Relaxed structures: ZnAl2S4

In ZnAl2S4, every Zn atom was replaced by Cd or Hg. Each began in the structure of ZnAl2S4, and the atoms and the lattice relaxed within its symmetry.

ZnAl2S4 (Fd-3m), relaxed in PBEsol (VASP):
{"group": "Fd-3m", "origin": 2, "cell": {"a": 9.975}, "sites": [["Al", "16c", 0, 0, 0], ["S", "32e", 0.0091, 0.0091, 0.2409], ["Zn", "8b", 0.125, 0.125, 0.625]]}

ZnAl2S4 (Fd-3m), relaxed in PBEsol+D3 (GPAW):
{"group": "Fd-3m", "origin": 2, "cell": {"a": 9.908}, "sites": [["Al", "16c", 0, 0, 0], ["S", "32e", 0.0087, 0.0087, 0.2413], ["Zn", "8b", 0.125, 0.125, 0.625]]}

CdAl2S4 (Fd-3m), relaxed in PBEsol (VASP):
{"group": "Fd-3m", "origin": 2, "cell": {"a": 10.253}, "sites": [["Al", "16c", 0, 0, 0], ["Cd", "8b", 0.125, 0.125, 0.625], ["S", "32e", 0.0142, 0.0142, 0.2358]]}

HgAl2S4 (Fd-3m), relaxed in PBEsol (VASP):
{"group": "Fd-3m", "origin": 2, "cell": {"a": 10.276}, "sites": [["Al", "16c", 0, 0, 0], ["Hg", "8b", 0.125, 0.125, 0.625], ["S", "32e", 0.0149, 0.0149, 0.2351]]}

HgAl2S4 (Fd-3m), relaxed in PBEsol+D3 (GPAW):
{"group": "Fd-3m", "origin": 2, "cell": {"a": 10.205}, "sites": [["Al", "16c", 0, 0, 0], ["Hg", "8b", 0.125, 0.125, 0.625], ["S", "32e", 0.0146, 0.0146, 0.2354]]}

CdAl2S4 (Fd-3m), held on the lattice of ZnAl2S4, relaxed in PBEsol (VASP):
{"group": "Fd-3m", "origin": 2, "cell": {"a": 9.975}, "sites": [["Al", "16c", 0, 0, 0], ["Cd", "8b", 0.125, 0.125, 0.625], ["S", "32e", 0.0136, 0.0136, 0.2364]]}
